Monoclinic CrVCN from first principles

CrVCN was derived from CrTiCN (R3m; itself made from TiN by substitution) by replacing Ti by Hf, then replacing Hf by V.

How was it computed?
Structure relaxed by PBEsol in the program VASP. Also run on that structure: revTPSS (VASP). Relaxed separately: the machine-learned potential MACE-MPA-0.

Computing times, on virtual CPUs of a shared server
Method | k-points | One run
PBEsol (VASP) | 11×7×7 | 3.3 min on 4 CPUs
revTPSS (VASP) | 11×7×7 | 6.9 min on 6 CPUs
MACE-MPA-0 | n/a | under 1 s on 1 CPU
One run is the wall time to compute the 8-atom cell from scratch, at fixed geometry with those k-points, plus any analysis of its bands, orbitals and charges, which differs between methods.

The relaxed crystal lies within 0.1 Å of the higher symmetry R3m. In a test of crystals so near a higher symmetry, about one in twenty had stopped over 1 meV per atom short of its minimum. The formation energy's elemental references include diamond-cubic C. The density of states is a broadened average over interpolated bands, and can be 20% or more from the value at the Fermi level itself. Bulk CrVCN was computed with one antiparallel order, which can lower its symmetry. At its relaxed geometry under PBEsol, the parallel order ends about 40 meV per magnetic atom lower, so the moment, gap and stability given are not the ground state's.

Where are the atoms?
The crystal is monoclinic (Cm). Its 8-atom cell in JSON:
{"lattice_angstrom": [[-2.9248, 0.0, 0.0], [0.0, 1.6866, -4.6627], [0.0, -4.9697, -0.0039]], "species": ["C", "C", "N", "N", "V", "V", "Cr", "Cr"], "fractional": [[0.5, 0.743, 0.7469], [0.0, 0.7431, 0.2469], [0.0, 0.2477, 0.7477], [0.5, 0.2477, 0.2477], [0.0, 0.9922, 0.9947], [0.5, 0.9922, 0.4947], [0.5, 0.5171, 0.0106], [0.0, 0.5172, 0.5106]]}

What does the calculation predict?
Method | Formation energy (eV/atom) | Volume per atom (Å³) | Density of states within 0.4 eV of E_F (states/eV per atom)
PBEsol | −0.528 | 8.47 | 0.83
MACE-MPA-0 | −0.493 | 8.59 | n/a
revTPSS | n/a | n/a | 0.69

It has no band gap in PBEsol, and the states at the Fermi level are mainly Cr d and V d.

What is known of its stability?
At 0 K, MACE-MPA-0 finds a vibration that is very soft or unstable.